Relaxed structures: Sn3Si2

In Sn3Si2, every Sn atom was replaced by Ge or Pb. Each began in the structure of Sn3Si2, and the atoms and the lattice relaxed within its symmetry.

Sn3Si2 (R-3m), relaxed in optB88-vdW (VASP):
{"group": "R-3m", "cell": {"a": 4.374, "c": 53.688}, "sites": [["Si", "6c", 0, 0, 0.2738], ["Si", "6c", 0, 0, 0.478], ["Sn", "6c", 0, 0, 0.0754], ["Sn", "6c", 0, 0, 0.1289], ["Sn", "6c", 0, 0, 0.3226]]}

Sn3Si2 (R-3m), relaxed in r2SCAN+SOC (our DFT code):
{"group": "R-3m", "cell": {"a": 4.327, "c": 53.101}, "sites": [["Si", "6c", 0, 0, 0.2739], ["Si", "6c", 0, 0, 0.4779], ["Sn", "6c", 0, 0, 0.0752], ["Sn", "6c", 0, 0, 0.1288], ["Sn", "6c", 0, 0, 0.3227]]}

Sn3Si2 (R-3m), relaxed in HSE06 (our DFT code):
{"group": "R-3m", "cell": {"a": 4.321, "c": 53.041}, "sites": [["Si", "6c", 0, 0, 0.274], ["Si", "6c", 0, 0, 0.4778], ["Sn", "6c", 0, 0, 0.0751], ["Sn", "6c", 0, 0, 0.1287], ["Sn", "6c", 0, 0, 0.3228]]}

Sn3Si2 (R-3m), relaxed in LDA (CP2K):
{"group": "R-3m", "cell": {"a": 4.252, "c": 52.083}, "sites": [["Si", "6c", 0, 0, 0.274], ["Si", "6c", 0, 0, 0.4776], ["Sn", "6c", 0, 0, 0.0752], ["Sn", "6c", 0, 0, 0.1285], ["Sn", "6c", 0, 0, 0.323]]}

Ge3Si2 (R-3m), relaxed in r2SCAN (our DFT code):
{"group": "R-3m", "cell": {"a": 3.941, "c": 48.205}, "sites": [["Ge", "6c", 0, 0, 0.0748], ["Ge", "6c", 0, 0, 0.1259], ["Ge", "6c", 0, 0, 0.3245], ["Si", "6c", 0, 0, 0.2748], ["Si", "6c", 0, 0, 0.4756]]}

Ge3Si2 (R-3m), relaxed in PBEsol (our DFT code):
{"group": "R-3m", "cell": {"a": 3.938, "c": 48.154}, "sites": [["Ge", "6c", 0, 0, 0.0749], ["Ge", "6c", 0, 0, 0.126], ["Ge", "6c", 0, 0, 0.3245], ["Si", "6c", 0, 0, 0.2748], ["Si", "6c", 0, 0, 0.4756]]}

Ge3Si2 (R-3m), relaxed in optB88-vdW (VASP):
{"group": "R-3m", "cell": {"a": 4.0, "c": 48.915}, "sites": [["Ge", "6c", 0, 0, 0.0749], ["Ge", "6c", 0, 0, 0.1262], ["Ge", "6c", 0, 0, 0.3244], ["Si", "6c", 0, 0, 0.2747], ["Si", "6c", 0, 0, 0.4759]]}

Ge3Si2 (R-3m), relaxed in r2SCAN+SOC (our DFT code):
{"group": "R-3m", "cell": {"a": 3.94, "c": 48.204}, "sites": [["Ge", "6c", 0, 0, 0.0748], ["Ge", "6c", 0, 0, 0.1259], ["Ge", "6c", 0, 0, 0.3245], ["Si", "6c", 0, 0, 0.2748], ["Si", "6c", 0, 0, 0.4756]]}

Ge3Si2 (R-3m), relaxed in HSE06 (our DFT code):
{"group": "R-3m", "cell": {"a": 3.945, "c": 48.264}, "sites": [["Ge", "6c", 0, 0, 0.0749], ["Ge", "6c", 0, 0, 0.1259], ["Ge", "6c", 0, 0, 0.3245], ["Si", "6c", 0, 0, 0.2748], ["Si", "6c", 0, 0, 0.4757]]}

Ge3Si2 (R-3m), relaxed in LDA (CP2K):
{"group": "R-3m", "cell": {"a": 3.893, "c": 47.612}, "sites": [["Ge", "6c", 0, 0, 0.0749], ["Ge", "6c", 0, 0, 0.1258], ["Ge", "6c", 0, 0, 0.3246], ["Si", "6c", 0, 0, 0.2748], ["Si", "6c", 0, 0, 0.4756]]}

Pb3Si2 (R-3m), unstable to distortion according to a learned potential, relaxed in PBEsol (our DFT code):
{"group": "R-3m", "cell": {"a": 4.448, "c": 55.555}, "sites": [["Pb", "6c", 0, 0, 0.076], ["Pb", "6c", 0, 0, 0.1301], ["Pb", "6c", 0, 0, 0.3208], ["Si", "6c", 0, 0, 0.273], ["Si", "6c", 0, 0, 0.479]]}

Pb3Si2 (R-3m), unstable to distortion according to a learned potential, relaxed in optB88-vdW (VASP):
{"group": "R-3m", "cell": {"a": 4.535, "c": 56.614}, "sites": [["Pb", "6c", 0, 0, 0.0761], ["Pb", "6c", 0, 0, 0.13], ["Pb", "6c", 0, 0, 0.321], ["Si", "6c", 0, 0, 0.2731], ["Si", "6c", 0, 0, 0.4793]]}

Pb3Si2 (R-3m), unstable to distortion according to a learned potential, relaxed in r2SCAN+SOC (our DFT code):
{"group": "R-3m", "cell": {"a": 4.46, "c": 55.683}, "sites": [["Pb", "6c", 0, 0, 0.0759], ["Pb", "6c", 0, 0, 0.13], ["Pb", "6c", 0, 0, 0.3209], ["Si", "6c", 0, 0, 0.273], ["Si", "6c", 0, 0, 0.479]]}

Pb3Si2 (R-3m), unstable to distortion according to a learned potential, relaxed in HSE06 (our DFT code):
{"group": "R-3m", "cell": {"a": 4.458, "c": 55.541}, "sites": [["Pb", "6c", 0, 0, 0.0759], ["Pb", "6c", 0, 0, 0.1301], ["Pb", "6c", 0, 0, 0.321], ["Si", "6c", 0, 0, 0.2731], ["Si", "6c", 0, 0, 0.4789]]}

Pb3Si2 (R-3m), unstable to distortion according to a learned potential, relaxed in LDA (CP2K):
{"group": "R-3m", "cell": {"a": 4.35, "c": 53.905}, "sites": [["Pb", "6c", 0, 0, 0.0758], ["Pb", "6c", 0, 0, 0.1295], ["Pb", "6c", 0, 0, 0.3216], ["Si", "6c", 0, 0, 0.2733], ["Si", "6c", 0, 0, 0.4785]]}

Pb3Si2 (R-3m), held on the lattice of Sn3Si2, relaxed in r2SCAN (our DFT code):
{"group": "R-3m", "cell": {"a": 4.329, "c": 53.119}, "sites": [["Pb", "6c", 0, 0, 0.076], ["Pb", "6c", 0, 0, 0.1302], ["Pb", "6c", 0, 0, 0.3208], ["Si", "6c", 0, 0, 0.2725], ["Si", "6c", 0, 0, 0.4785]]}

Pb3Si2 (R-3m), held on the lattice of Sn3Si2, relaxed in PBEsol (our DFT code):
{"group": "R-3m", "cell": {"a": 4.313, "c": 52.945}, "sites": [["Pb", "6c", 0, 0, 0.076], ["Pb", "6c", 0, 0, 0.1303], ["Pb", "6c", 0, 0, 0.3207], ["Si", "6c", 0, 0, 0.2723], ["Si", "6c", 0, 0, 0.4785]]}

Pb3Si2 (R-3m), held on the lattice of Sn3Si2, relaxed in optB88-vdW (VASP):
{"group": "R-3m", "cell": {"a": 4.374, "c": 53.689}, "sites": [["Pb", "6c", 0, 0, 0.0762], ["Pb", "6c", 0, 0, 0.1301], ["Pb", "6c", 0, 0, 0.321], ["Si", "6c", 0, 0, 0.2725], ["Si", "6c", 0, 0, 0.4787]]}

Pb3Si2 (R-3m), held on the lattice of Sn3Si2, relaxed in r2SCAN+SOC (our DFT code):
{"group": "R-3m", "cell": {"a": 4.327, "c": 53.101}, "sites": [["Pb", "6c", 0, 0, 0.0759], ["Pb", "6c", 0, 0, 0.1302], ["Pb", "6c", 0, 0, 0.3208], ["Si", "6c", 0, 0, 0.2724], ["Si", "6c", 0, 0, 0.4785]]}

Pb3Si2 (R-3m), held on the lattice of Sn3Si2, relaxed in HSE06 (our DFT code):
{"group": "R-3m", "cell": {"a": 4.32, "c": 53.044}, "sites": [["Pb", "6c", 0, 0, 0.076], ["Pb", "6c", 0, 0, 0.1302], ["Pb", "6c", 0, 0, 0.3209], ["Si", "6c", 0, 0, 0.2725], ["Si", "6c", 0, 0, 0.4785]]}

Pb3Si2 (R-3m), held on the lattice of Sn3Si2, relaxed in LDA (CP2K):
{"group": "R-3m", "cell": {"a": 4.252, "c": 52.081}, "sites": [["Pb", "6c", 0, 0, 0.0758], ["Pb", "6c", 0, 0, 0.1295], ["Pb", "6c", 0, 0, 0.3217], ["Si", "6c", 0, 0, 0.273], ["Si", "6c", 0, 0, 0.4782]]}
